Relaxed structures: NbTe2

Hydrostatic pressure was applied to NbTe2. The atoms and the lattice relaxed at each pressure.

NbTe2 (C2/m), at 1.5 GPa, relaxed in PBE+D3(BJ):
{"group": "C2/m", "cell": {"a": 14.223, "b": 3.582, "c": 9.104, "beta": 108.98}, "sites": [["Nb", "2a", 0, 0, 0], ["Nb", "4i", 0.137, 0.5, 0.2883], ["Te", "4i", 0.0017, 0, 0.6868], ["Te", "4i", 0.1531, 0.5, 0.0044], ["Te", "4i", 0.2005, 0.5, 0.6221]]}

NbTe2 (C2/m), at 3 GPa, relaxed in PBE+D3(BJ):
{"group": "C2/m", "cell": {"a": 14.092, "b": 3.56, "c": 9.024, "beta": 108.72}, "sites": [["Nb", "2a", 0, 0, 0], ["Nb", "4i", 0.1369, 0.5, 0.2883], ["Te", "4i", 0.0027, 0, 0.6855], ["Te", "4i", 0.154, 0.5, 0.0029], ["Te", "4i", 0.1996, 0.5, 0.6229]]}

NbTe2 (C2/m), at 6 GPa, relaxed in PBE+D3(BJ):
{"group": "C2/m", "cell": {"a": 13.903, "b": 3.518, "c": 8.899, "beta": 108.42}, "sites": [["Nb", "2a", 0, 0, 0], ["Nb", "4i", 0.1367, 0.5, 0.2882], ["Te", "4i", 0.0044, 0, 0.6837], ["Te", "4i", 0.1553, 0.5, 0.0006], ["Te", "4i", 0.1984, 0.5, 0.624]]}
